Tetragonal BaCu2Bi2 from first principles

BaCu2Bi2 was modelled from BaCu2Sb2 (P4/nmm) by replacing Sb by Bi.

How was it computed?
We optimised the atoms and lattice with plane-wave PBEsol in our DFT code, keeping the symmetry. For comparison we relaxed it with the hybrid HSE06 (our DFT code), the machine-learned potential PET-OMat-S and r2SCAN (VASP).

Computing times, on virtual CPUs of a shared AMD EPYC server
Method | k-points | One run
PBEsol (our DFT code) | 7×7×3 | 40 s on 1 CPU
OFR2 (VASP) | 7×7×3 | not given
r2SCAN (VASP) | 7×7×3 | not given
HSE06 (our DFT code) | 7×7×3 | 63 s on 8 CPUs
HISS (our DFT code) | 7×7×3 | 62 s on 8 CPUs
PET-OMat-S | n/a | under 1 s on 1 CPU
One run is the wall time to compute the 10-atom cell from scratch, at fixed geometry with those k-points, plus any analysis of its bands, orbitals and charges, which differs between methods.

HSE06 tends to make a metal's bands too wide and its moments too large, so a GGA is often nearer to measurement. The density of states is a broadened average over interpolated bands, and can be 20% or more from the value at the Fermi level itself.

Where are the atoms?
{"space_group": "P4/nmm (No. 129, origin choice 1)", "abc_angstrom": [4.771, 4.771, 10.847], "angles": [90, 90, 90], "sites": [["Cu", "2a", 0, 0, 0], ["Cu", "2c", 0, 0.5, 0.3698], ["Bi", "2b", 0, 0, 0.5], ["Bi", "2c", 0, 0.5, 0.1243], ["Ba", "2c", 0.5, 0, 0.2344]]}

What is known of its stability?
At 0 K, PBEsol finds a vibration that is very soft or unstable, though HSE06 finds no imaginary vibration at the zone centre.

What does the calculation predict?
Property | Method and value
Formation energy (eV/atom) | PBEsol gives −0.347, HSE06 gives −0.459, PET-OMat-S gives −0.308, r2SCAN gives −0.392
Volume per atom (Å³) | PBEsol gives 24.69, HSE06 gives 25.84, PET-OMat-S gives 26.28, r2SCAN gives 25.63
Bulk modulus (GPa) | HSE06 gives 52
Density of states at E_F (states/eV per atom) | PBEsol gives 0.37, HSE06 gives 0.30, r2SCAN gives 0.36
Shear modulus (GPa) | HSE06 gives 22
Debye temperature from elasticity (K) | HSE06 gives 177
Highest phonon at Γ (cm⁻¹) | PBEsol gives 161, HSE06 gives 151, PET-OMat-S gives 151, r2SCAN gives 149

It has no band gap in PBEsol. It has none in HSE06 or HISS either. With 9×9×4 k-points in place of 7×7×3, PBEsol gives a density of states at E_F of 0.33 states/eV per atom.